Relaxed structures: Zr3S2Se3Te

In Zr3S2Se3Te, a fraction x of the S atoms was replaced by O. Every composition used one cell of 9 atoms with 2 of these sites, and the atoms and the lattice relaxed.

Zr3S2Se3Te (Cm), relaxed in rev-vdW-DF2 (VASP):
{"group": "Cm", "cell": {"a": 14.217, "b": 3.741, "c": 8.92, "beta": 105.87}, "sites": [["S", "2a", 0.1301, 0.5, 0.0276], ["S", "2a", 0.3721, 0, 0.9692], ["Se", "2a", 0.0274, 0, 0.3095], ["Se", "2a", 0.3073, 0, 0.3559], ["Se", "2a", 0.4753, 0.5, 0.6887], ["Te", "2a", 0.1813, 0.5, 0.6564], ["Zr", "2a", 0.1674, 0.5, 0.321], ["Zr", "2a", 0.3391, 0, 0.6704], ["Zr", "2a", 0.4999, 0.5, 0.0013]]}

Zr3SOSe3Te (Cm), relaxed in rev-vdW-DF2 (VASP):
{"group": "Cm", "cell": {"a": 14.519, "b": 3.633, "c": 8.955, "beta": 108.75}, "sites": [["O", "2a", 0.0914, 0.5, 0.0678], ["S", "2a", 0.3733, 0, 0.9628], ["Se", "2a", 0.0239, 0, 0.3173], ["Se", "2a", 0.202, 0.5, 0.6356], ["Se", "2a", 0.4851, 0.5, 0.6981], ["Te", "2a", 0.3146, 0, 0.3243], ["Zr", "2a", 0.0107, 0, 0.0067], ["Zr", "2a", 0.1575, 0.5, 0.3155], ["Zr", "2a", 0.3415, 0, 0.6718]]}

Zr3O2Se3Te (Cm), relaxed in rev-vdW-DF2 (VASP):
{"group": "Cm", "cell": {"a": 14.997, "b": 3.51, "c": 8.741, "beta": 109.86}, "sites": [["O", "2a", 0.0879, 0.5, 0.0693], ["O", "2a", 0.4053, 0, 0.9341], ["Se", "2a", 0.0179, 0, 0.3218], ["Se", "2a", 0.2057, 0.5, 0.6555], ["Se", "2a", 0.4817, 0.5, 0.6882], ["Te", "2a", 0.3058, 0, 0.3196], ["Zr", "2a", 0.1516, 0.5, 0.3208], ["Zr", "2a", 0.3443, 0, 0.6882], ["Zr", "2a", 0.4996, 0.5, 0.0025]]}
